Relaxed structures: Sn3Ta3C4Ge2

In Sn3Ta3C4Ge2, every Sn atom was replaced by Zr, Hf or Pb. Each began in the structure of Sn3Ta3C4Ge2, and the atoms and the lattice relaxed within its symmetry.

Sn3Ta3C4Ge2 (P3m1), unstable to distortion according to a learned potential, relaxed in rev-vdW-DF2 (VASP):
{"group": "P3m1", "cell": {"a": 3.394, "c": 21.839}, "sites": [["C", "1a", 0, 0, 0.8546], ["C", "1b", "1/3", "2/3", 0.5214], ["C", "1b", "1/3", "2/3", 0.9978], ["C", "1c", "2/3", "1/3", 0.1217], ["Ge", "1a", 0, 0, 0.3503], ["Ge", "1c", "2/3", "1/3", 0.7032], ["Sn", "1a", 0, 0, 0.4785], ["Sn", "1a", 0, 0, 0.9591], ["Sn", "1c", "2/3", "1/3", 0.2357], ["Ta", "1b", "1/3", "2/3", 0.0937], ["Ta", "1b", "1/3", "2/3", 0.613], ["Ta", "1c", "2/3", "1/3", 0.821]]}

Pb3Ta3C4Ge2 (P3m1), held on the lattice of Sn3Ta3C4Ge2, relaxed in rev-vdW-DF2 (VASP):
{"group": "P3m1", "cell": {"a": 3.393, "c": 21.851}, "sites": [["C", "1a", 0, 0, 0.846], ["C", "1b", "1/3", "2/3", 0.0049], ["C", "1b", "1/3", "2/3", 0.5269], ["C", "1c", "2/3", "1/3", 0.1238], ["Ge", "1a", 0, 0, 0.3474], ["Ge", "1c", "2/3", "1/3", 0.7016], ["Pb", "1a", 0, 0, 0.4748], ["Pb", "1a", 0, 0, 0.9576], ["Pb", "1c", "2/3", "1/3", 0.2376], ["Ta", "1b", "1/3", "2/3", 0.0966], ["Ta", "1b", "1/3", "2/3", 0.6157], ["Ta", "1c", "2/3", "1/3", 0.8171]]}
